Relaxed structures from a DFT study of interstitial Ar in In2O3 (Ia-3)

They can include metastable forms and reference structures, such as a clean host or a free molecule. Learned potentials proposed many of the starting structures, and made any amorphous part.

A periodic cell (ArIn32O48, charge +1, net moment 1 μB), relaxed in DD-RSH-CAM:
81
Lattice="0 0 -10.1568 0 10.1568 0 10.1568 0 0" pbc="T T T"
In 5.076 5.047 -10.151
In 2.546 2.855 -10.129
In 0.133 5.192 -10.149
In 7.617 7.24 -10.148
In 2.556 7.932 -10.141
In 0.01 10.103 -10.128
In 5.03 10.062 -10.116
In 7.641 1.93 -9.879
O 3.644 1.307 -9.153
O 6.528 3.628 -9.171
O 8.743 8.772 -9.163
O 1.468 6.434 -9.145
O 1.009 3.646 -8.774
O 8.841 6.048 -8.758
O 6.061 6.427 -8.834
O 4.096 8.687 -8.788
O 9.249 1.285 -8.671
O 3.745 4.083 -8.746
O 1.355 9.153 -8.725
O 6.39 0.846 -8.644
In 5.051 2.509 -7.953
In 0.006 7.609 -7.923
In 2.215 5.048 -7.603
In 7.296 5.045 -7.629
In 2.867 10.127 -7.589
In 7.991 10.093 -7.532
In 5.091 7.587 -7.282
In 0.016 2.531 -7.225
O 1.334 0.953 -6.459
O 6.036 3.648 -6.488
O 3.73 6.039 -6.514
O 6.413 9.186 -6.47
O 4.092 1.388 -6.412
O 8.83 4.099 -6.448
O 0.999 6.473 -6.425
O 9.208 8.752 -6.394
O 6.513 6.452 -6.106
O 3.668 8.781 -6.053
O 8.718 1.363 -5.977
O 1.437 3.711 -6.026
In 5.041 5.075 -5.159
In 2.526 2.154 -5.082
In 7.573 2.914 -5.085
In 0.062 5.055 -5.067
In 2.543 7.271 -5.077
In 7.594 8.019 -5.109
In 5.064 10.137 -5.081
In 10.134 0.018 -5.032
O 8.868 6.574 -4.274
O 6.415 1.416 -4.063
O 3.678 3.665 -4.091
O 1.407 8.811 -4.098
O 6.509 4.347 -3.934
O 3.648 0.868 -3.695
O 0.951 1.414 -3.703
O 1.368 6.044 -3.656
O 4.092 6.478 -3.746
O 6.042 8.737 -3.724
O 9.198 3.786 -3.556
O 8.785 9.213 -3.618
In 4.891 2.36 -2.861
In 7.89 5.461 -2.875
In 0.041 7.639 -2.902
In 2.914 5.058 -2.55
In 2.159 10.108 -2.515
In 7.228 10.124 -2.487
In 0.065 2.534 -2.17
In 5.05 7.603 -2.196
Ar 7.133 3.39 -1.686
O 6.423 6.075 -1.47
O 5.866 1.196 -1.353
O 1.387 4.109 -1.399
O 9.177 6.404 -1.416
O 3.683 9.119 -1.405
O 8.742 0.969 -1.317
O 4.117 3.618 -1.345
O 0.944 8.7 -1.32
O 1.407 1.316 -0.957
O 3.669 6.378 -0.965
O 6.482 8.742 -0.938
O 9.185 3.411 -0.3

A periodic cell (ArIn32O48), relaxed in DD-RSH-CAM:
81
Lattice="0 0 -10.1568 0 10.1568 0 10.1568 0 0" pbc="T T T"
O 3.991 1.497 -9.545
O 6.485 3.754 -9.217
O 1.396 6.496 -9.212
O 8.752 8.842 -9.196
O 3.627 4.11 -8.866
O 6.497 0.95 -8.767
O 9.166 1.457 -8.809
O 6.006 6.511 -8.836
O 4.106 8.752 -8.767
O 0.61 3.995 -8.657
O 8.732 6.128 -8.741
O 1.353 9.165 -8.705
Ar 1.777 1.781 -8.384
In 5.087 2.495 -8.045
In 10.134 7.622 -7.963
In 2.117 5.086 -7.668
In 7.205 5.11 -7.652
In 7.979 0.002 -7.619
In 2.896 9.863 -7.402
In 9.861 2.762 -7.266
In 5.09 7.573 -7.259
O 4.112 1.298 -6.535
O 5.992 3.631 -6.482
O 3.681 5.991 -6.532
O 6.435 9.165 -6.503
O 8.658 4.233 -6.403
O 0.946 6.485 -6.408
O 9.157 8.738 -6.418
O 1.501 0.616 -6.173
O 8.752 1.396 -6.057
O 1.298 3.627 -6.05
O 6.454 6.406 -6.054
O 3.758 8.659 -5.931
In 2.495 2.117 -5.076
In 7.573 2.904 -5.072
In 5.028 5.027 -5.135
In 2.511 7.204 -5.053
In 7.608 7.941 -5.088
In 5.113 10.138 -5.088
In 10.139 5.074 -5.049
In 10.131 10.122 -5.012
O 6.512 1.326 -4.157
O 3.632 3.68 -4.171
O 8.73 6.431 -4.093
O 1.422 8.732 -4.036
O 4.109 6.453 -3.757
O 3.755 0.945 -3.677
O 0.951 1.395 -3.666
O 9.166 3.659 -3.727
O 6.406 4.108 -3.709
O 1.327 6.006 -3.651
O 6.071 8.729 -3.731
O 8.806 9.168 -3.651
In 5.111 2.51 -2.959
In 0 7.612 -2.864
In 2.904 5.089 -2.59
In 7.941 5.074 -2.554
In 7.3 0 -2.55
In 2.2 10.133 -2.541
In 0.002 2.542 -2.184
In 5.075 7.608 -2.223
O 4.235 3.758 -1.504
O 8.843 0.966 -1.41
O 6.128 1.421 -1.43
O 1.398 4.103 -1.409
O 6.432 6.07 -1.433
O 9.17 6.511 -1.357
O 3.746 9.156 -1.425
O 0.967 8.751 -1.321
O 1.459 1.351 -0.998
O 8.739 3.745 -1.006
O 3.66 6.434 -0.998
O 6.512 8.805 -0.994
In 2.766 2.891 -0.304
In 0.005 0.004 -0.001
In 7.623 2.2 -0.029
In 5.075 5.113 -0.024
In 10.124 5.151 -0.032
In 7.613 7.299 -0.006
In 2.544 7.978 -0.005
In 5.152 10.129 -0.04

A periodic cell (ArIn32O48, charge +2), relaxed in HSE06:
81
Lattice="0 0 -10.1568 0 10.1568 0 10.1568 0 0" pbc="T T T"
In 5.064 0.011 -10.141
In 2.553 2.935 -10.133
O 3.687 1.378 -9.243
O 6.487 3.756 -9.229
O 1.431 6.424 -9.245
O 8.718 8.839 -9.232
O 9.142 1.444 -8.898
O 0.942 3.718 -8.867
O 6.414 0.993 -8.783
O 8.789 6.045 -8.794
O 6.024 6.517 -8.829
O 4.09 8.755 -8.819
O 1.315 9.193 -8.765
O 3.721 4.135 -8.748
In 0.01 7.561 -8.107
In 5.069 2.558 -8.014
In 7.903 0.025 -7.696
In 2.918 0.051 -7.683
In 7.245 5.114 -7.669
In 2.165 5.093 -7.643
In -0.001 2.596 -7.356
In 5.051 7.632 -7.297
O 1.581 1.37 -6.84
O 3.727 6.037 -6.553
O 8.795 8.375 -6.604
O 5.994 3.706 -6.491
O 8.777 4.135 -6.55
O 0.945 6.562 -6.458
O 6.424 9.171 -6.509
O 4.24 1.408 -6.434
O 8.694 1.368 -6.149
O 6.437 6.398 -6.055
O 1.393 3.853 -6.034
O 3.632 8.817 -6.047
Ar 0.696 9.342 -5.804
In 2.572 2.244 -5.203
In 7.502 2.992 -5.204
In 5.091 0.005 -5.1
In 5.03 5.063 -5.117
In 10.121 5.094 -5.117
In 2.597 7.174 -5.13
In 7.467 7.854 -4.976
In 9.31 0.827 -4.269
O 6.724 1.275 -4.133
O 3.643 3.731 -4.141
O 8.699 6.359 -4.077
O 9.169 3.463 -3.822
O 4.112 6.463 -3.754
O 3.79 1.025 -3.683
O 1.025 1.45 -3.708
O 6.394 4.092 -3.693
O 1.308 6.056 -3.685
O 1.775 8.662 -3.744
O 5.98 8.732 -3.707
O 8.754 9.099 -3.642
In 5.082 2.563 -2.892
In 10.136 7.568 -2.841
In 2.882 5.084 -2.569
In 7.911 5.04 -2.543
In 2.295 0.154 -2.44
In 7.149 10.087 -2.439
In 5.015 7.594 -2.186
In 0.073 2.663 -2.122
O 8.865 0.97 -1.647
O 6.045 1.432 -1.359
O 4.097 3.673 -1.371
O 1.359 4.175 -1.423
O 6.396 6.047 -1.447
O 9.148 6.494 -1.351
O 0.963 8.769 -1.368
O 3.744 9.218 -1.4
O 8.725 3.749 -1.009
O 3.63 6.438 -0.991
O 1.416 1.404 -0.935
O 6.445 8.787 -0.936
In 10.142 0.021 -0.033
In 7.593 2.232 -0.047
In 5.052 5.094 -0.019
In 10.142 5.105 -0.026
In 7.584 7.262 -0.01
In 2.535 7.985 -0.015

A periodic cell (ArIn32O48), relaxed in HSE06:
81
Lattice="0 0 -10.1568 0 10.1568 0 10.1568 0 0" pbc="T T T"
In 2.543 2.883 -10.137
In 0.078 5.118 -10.126
In 5.047 10.084 -10.123
In 10.151 10.125 -10.143
In 7.836 2.184 -9.86
O 3.652 1.333 -9.16
O 6.539 3.733 -9.17
O 1.441 6.435 -9.167
O 8.729 8.808 -9.167
O 6.043 6.493 -8.845
O 4.087 8.722 -8.806
O 6.468 0.972 -8.746
O 9.321 1.322 -8.659
O 1.047 3.657 -8.737
O 3.766 4.119 -8.748
O 8.83 6.081 -8.731
O 1.348 9.172 -8.726
In 5.078 2.538 -7.982
In 10.153 7.634 -7.936
In 2.857 0.01 -7.607
In 2.221 5.084 -7.615
In 7.281 5.104 -7.623
In 7.984 10.149 -7.571
In 5.079 7.627 -7.301
In 0.03 2.576 -7.206
O 1.319 0.973 -6.459
O 6.027 3.679 -6.492
O 8.836 4.141 -6.489
O 3.727 6.076 -6.521
O 6.4 9.235 -6.521
O 4.088 1.434 -6.433
O 0.991 6.515 -6.427
O 9.19 8.782 -6.398
O 6.506 6.503 -6.125
O 3.647 8.815 -6.07
O 8.699 1.402 -5.99
O 1.442 3.763 -6.005
In 5.043 5.115 -5.159
In 5.063 0.011 -5.115
In 2.492 2.179 -5.091
In 7.573 2.967 -5.081
In 0.037 5.098 -5.073
In 2.527 7.307 -5.075
In 7.586 8.037 -5.109
In 10.103 0.06 -5.025
O 8.838 6.582 -4.245
O 6.384 1.453 -4.11
O 3.667 3.695 -4.112
O 1.38 8.844 -4.112
O 6.564 4.467 -3.982
O 3.581 0.843 -3.761
O 4.081 6.511 -3.753
O 6.021 8.752 -3.758
O 0.91 1.464 -3.683
O 1.353 6.076 -3.651
O 9.186 3.78 -3.631
O 8.76 9.252 -3.621
In 4.783 2.328 -2.899
In 0.012 7.67 -2.906
In 7.973 5.383 -2.762
In 7.195 0.004 -2.495
In 2.902 5.085 -2.547
In 2.126 10.133 -2.509
In 5.056 7.62 -2.202
In 0.001 2.59 -2.117
Ar 6.866 3.299 -1.785
O 5.693 1.103 -1.49
O 6.428 6.072 -1.462
O 4.091 3.624 -1.351
O 1.413 4.136 -1.406
O 9.188 6.494 -1.392
O 3.659 9.116 -1.428
O 8.709 0.974 -1.306
O 0.926 8.72 -1.322
O 3.669 6.396 -0.966
O 1.411 1.326 -0.944
O 6.483 8.749 -0.949
O 9.064 3.59 -0.609
In 5.084 5.077 -0.007
In 7.624 7.26 0
In 2.535 7.941 -0.001

A periodic cell (ArIn32O48, charge +2), relaxed in DD-RSH-CAM:
81
Lattice="0 0 -10.1568 0 10.1568 0 10.1568 0 0" pbc="T T T"
O 3.687 1.371 -9.227
O 6.481 3.755 -9.216
O 1.435 6.424 -9.232
O 8.736 8.839 -9.178
O 9.117 1.454 -8.893
O 0.941 3.723 -8.868
O 6.39 1.011 -8.785
O 3.71 4.127 -8.756
O 8.79 6.039 -8.812
O 6.036 6.516 -8.82
O 4.139 8.729 -8.848
O 1.363 9.204 -8.72
In 0.02 7.541 -8.105
In 5.054 2.576 -8.006
In 7.868 0.023 -7.705
In 7.226 5.131 -7.668
In 3.014 10.139 -7.722
In 2.183 5.1 -7.632
In 10.017 2.702 -7.415
In 5.06 7.62 -7.28
O 1.494 1.36 -6.908
O 8.8 8.345 -6.589
O 5.989 3.703 -6.472
O 8.744 4.166 -6.525
O 3.701 6.066 -6.501
O 0.939 6.513 -6.46
O 6.422 9.192 -6.493
O 4.102 1.429 -6.44
O 8.693 1.396 -6.17
O 1.386 3.728 -6.097
O 3.667 8.832 -6.08
O 6.433 6.409 -6.048
Ar 0.733 9.435 -5.967
In 7.493 3.008 -5.157
In 5.076 0.015 -5.095
In 2.584 2.266 -5.087
In 5.029 5.088 -5.099
In 10.145 5.07 -5.103
In 2.576 7.235 -5.049
In 7.468 7.855 -4.954
In 9.365 0.774 -4.355
O 6.67 1.295 -4.15
O 3.673 3.743 -4.113
O 8.722 6.376 -4.078
O 9.176 3.474 -3.822
O 3.771 1.023 -3.677
O 1.018 1.456 -3.75
O 6.403 4.108 -3.674
O 1.326 5.926 -3.703
O 4.129 6.458 -3.725
O 1.709 8.576 -3.746
O 5.984 8.748 -3.701
O 8.745 9.136 -3.658
In 5.08 2.569 -2.877
In 0.09 7.582 -2.857
In 2.893 5.088 -2.547
In 7.934 5.081 -2.542
In 2.242 10.147 -2.517
In 7.166 10.104 -2.455
In 5.023 7.603 -2.175
In 0.061 2.639 -2.123
O 8.842 0.984 -1.587
O 6.047 1.432 -1.371
O 4.105 3.679 -1.357
O 1.365 4.144 -1.411
O 6.415 6.065 -1.426
O 9.184 6.51 -1.373
O 3.751 9.207 -1.39
O 0.926 8.769 -1.256
O 1.426 1.381 -0.992
O 8.731 3.759 -1.02
O 3.644 6.437 -0.977
O 6.474 8.804 -0.944
In 7.584 2.243 -0.066
In 0.002 5.118 -0.052
In 0.005 0.032 -0.01
In 5.071 0.014 -0.017
In 2.549 2.912 -0.004
In 5.059 5.103 -0.013
In 7.608 7.274 -0.022
In 2.532 7.985 -0.019

A periodic cell (ArIn32O48), relaxed in DD-RSH-CAM:
81
Lattice="0 0 -10.1568 0 10.1568 0 10.1568 0 0" pbc="T T T"
In 2.544 2.885 -10.134
In 0.072 5.111 -10.124
In 5.044 10.09 -10.131
In 10.153 10.128 -10.139
In 7.84 2.187 -9.861
O 3.659 1.339 -9.157
O 6.536 3.731 -9.165
O 1.432 6.435 -9.169
O 8.737 8.805 -9.166
O 6.474 0.978 -8.752
O 3.763 4.118 -8.752
O 6.045 6.489 -8.842
O 4.09 8.73 -8.806
O 9.312 1.325 -8.658
O 1.049 3.663 -8.731
O 8.823 6.085 -8.739
O 1.353 9.171 -8.73
In 5.08 2.541 -7.979
In 10.153 7.633 -7.941
In 2.862 0.01 -7.608
In 2.22 5.084 -7.613
In 7.278 5.107 -7.623
In 7.982 10.15 -7.573
In 5.078 7.628 -7.3
In 0.032 2.573 -7.205
O 1.327 0.976 -6.454
O 6.029 3.689 -6.497
O 8.833 4.139 -6.485
O 3.727 6.073 -6.512
O 6.405 9.235 -6.511
O 4.087 1.425 -6.435
O 0.992 6.511 -6.432
O 9.187 8.788 -6.406
O 6.5 6.508 -6.127
O 3.651 8.81 -6.071
O 8.71 1.404 -5.992
O 1.432 3.757 -6.006
In 5.051 5.118 -5.152
In 5.059 0.01 -5.113
In 2.494 2.181 -5.09
In 7.573 2.966 -5.087
In 0.035 5.102 -5.075
In 2.529 7.301 -5.075
In 7.589 8.038 -5.111
In 10.106 0.057 -5.028
O 8.836 6.582 -4.235
O 6.376 1.456 -4.111
O 3.673 3.689 -4.106
O 1.374 8.836 -4.109
O 6.575 4.466 -3.991
O 3.58 0.853 -3.759
O 6.023 8.755 -3.755
O 0.913 1.454 -3.681
O 1.356 6.076 -3.66
O 4.077 6.504 -3.746
O 9.188 3.788 -3.628
O 8.758 9.249 -3.632
In 4.784 2.324 -2.895
In 0.011 7.668 -2.904
In 7.97 5.382 -2.766
In 2.899 5.083 -2.544
In 2.126 10.132 -2.511
In 7.195 10.154 -2.495
In 5.054 7.619 -2.2
In 0.008 2.589 -2.117
Ar 6.859 3.306 -1.777
O 5.694 1.094 -1.501
O 6.43 6.076 -1.459
O 4.087 3.627 -1.353
O 1.418 4.134 -1.396
O 9.182 6.488 -1.398
O 3.653 9.114 -1.422
O 8.706 0.972 -1.299
O 0.927 8.729 -1.327
O 3.673 6.4 -0.967
O 6.473 8.745 -0.951
O 1.407 1.329 -0.945
O 9.073 3.579 -0.61
In 5.082 5.079 -0.005
In 7.621 7.263 -0.002
In 2.534 7.942 0

A periodic cell (ArIn32O48, charge +1, atomic moments summing to 0.9 μB), relaxed in r2SCAN:
81
Lattice="0 0 -10.1568 0 10.1568 0 10.1568 0 0" pbc="T T T"
In 7.606 2.225 -10.154
In 2.545 7.982 -10.15
In 10.15 0.013 -10.133
In 5.056 5.126 -10.137
In 7.602 7.309 -10.13
O 3.864 1.348 -9.368
O 6.465 3.764 -9.182
O 1.4 6.487 -9.18
O 8.742 8.847 -9.164
O 9.155 1.48 -8.776
O 3.605 4.077 -8.822
O 6.015 6.528 -8.81
O 4.137 8.697 -8.787
O 6.466 0.966 -8.724
O 8.755 6.114 -8.703
O 1.363 9.206 -8.695
O 0.528 4.04 -8.622
Ar 1.693 1.907 -8.29
In 5.072 2.509 -7.991
In 10.145 7.643 -7.918
In 7.956 0.004 -7.587
In 2.128 5.09 -7.616
In 7.193 5.12 -7.615
In 2.971 9.948 -7.497
In 9.775 2.774 -7.193
In 5.086 7.581 -7.227
O 4.096 1.358 -6.471
O 3.689 5.998 -6.521
O 6.416 9.184 -6.487
O 5.98 3.63 -6.431
O 0.942 6.499 -6.376
O 9.154 8.741 -6.38
O 8.632 4.282 -6.335
O 1.492 0.608 -6.184
O 8.713 1.386 -5.995
O 1.285 3.643 -6.034
O 6.452 6.408 -6.01
O 3.731 8.708 -5.944
In 2.497 2.149 -5.061
In 5.016 5.045 -5.095
In 7.591 7.943 -5.056
In 5.091 10.145 -5.056
In 7.544 2.917 -5.013
In 10.142 5.095 -5.004
In 2.51 7.244 -5.045
In 10.1 10.133 -4.986
O 6.504 1.325 -4.114
O 3.596 3.71 -4.131
O 8.71 6.437 -4.063
O 1.417 8.772 -4.038
O 0.941 1.413 -3.669
O 9.161 3.659 -3.695
O 6.373 4.13 -3.652
O 4.096 6.485 -3.743
O 6.054 8.734 -3.713
O 3.74 0.959 -3.645
O 1.312 6.037 -3.602
O 8.795 9.184 -3.611
In 5.092 2.516 -2.926
In 10.143 7.634 -2.847
In 2.885 5.102 -2.554
In 7.286 0.017 -2.518
In 7.912 5.092 -2.528
In 2.206 10.135 -2.526
In 10.147 2.562 -2.159
In 5.07 7.61 -2.208
O 8.834 0.984 -1.387
O 6.081 1.439 -1.366
O 4.24 3.748 -1.45
O 1.387 4.107 -1.36
O 6.408 6.075 -1.403
O 3.753 9.169 -1.418
O 9.15 6.552 -1.335
O 0.958 8.748 -1.302
O 1.454 1.347 -0.969
O 8.719 3.777 -0.968
O 3.635 6.428 -0.966
O 6.529 8.814 -0.976
In 2.782 2.838 -0.277
In 10.127 5.194 -0.063
In 5.159 10.111 -0.007
